Computed properties of MnPt8 (I4/mmm)

The starting structure is a calculated one, made by putting other elements into a structure from the Materials Project or the Crystallography Open Database and relaxing it with the learned potential PET-OMat.

How was it computed?
We optimised the atoms and lattice with plane-wave PBEsol in VASP, keeping the symmetry. We then ran r2SCAN (VASP) on the result. For comparison we relaxed it with the machine-learned potential PET-OMat-S.

Computing times, on virtual CPUs of a shared Intel Xeon server
Method | k-points | One run
PBEsol (VASP) | 8×8×8 | not given
r2SCAN (VASP) | 8×8×8 | not given
PET-OMat-S | n/a | under 1 s on 1 CPU
PBEsol+DMFT (w2dynamics) | 10×10×10 | 13 min on 8 CPUs
One run is the wall time to compute the 9-atom cell from scratch, at fixed geometry with those k-points, plus any analysis of its bands, orbitals and charges, which differs between methods. DMFT's k-points and times are for primitive cells, which can have fewer atoms, and one run covers its bands and all the iterations of its loop.

The formation energy's elemental references include antiferromagnetic fcc Mn. The density of states is a broadened average over interpolated bands, and can be 20% or more from the value at the Fermi level itself. The spins were started parallel, and another order may lie lower.

Where are the atoms?
The crystal is tetragonal (I4/mmm). Its primitive cell in POSCAR format:
MnPt8
1.0
-4.1323 4.1323 1.9458
4.1323 -4.1323 1.9458
4.1323 4.1323 -1.9458
Mn Pt
1 8
Direct
0 0 0
0.3369 0.3369 0.6737
0.6631 0.6631 0.3263
0.3369 0.6631 0
0.6631 0.3369 0
0 0.3296 0.3296
0 0.6704 0.6704
0.3296 0 0.3296
0.6704 0 0.6704

What does the calculation predict?
Formation energy (eV/atom): PBEsol gives −0.156, PET-OMat-S gives −0.179
Spin moment per atom (μB): PBEsol gives 0.50, r2SCAN gives 0.58
Volume per atom (Å³): PBEsol gives 14.77, PET-OMat-S gives 15.36
Bulk modulus (GPa): PET-OMat-S gives 209
Density of states within 0.4 eV of E_F (states/eV per atom): PBEsol gives 1.14, r2SCAN gives 0.97

It has no band gap in PBEsol, and the states at the Fermi level are mainly Pt d. Dynamical mean-field theory (PBEsol+DMFT in w2dynamics; U = 6 eV and J = 0.76 eV on Mn d) describes the paramagnet at 600 K. Such results depend on U and J. The paramagnet is a metal whose carriers scatter off the localised d electrons of Mn, so no mass enhancement is given. It has unscreened d moments of up to 3.9 μB.

What is known of its stability?
At 0 K, PET-OMat-S finds no imaginary vibration in a supercell of 72 atoms.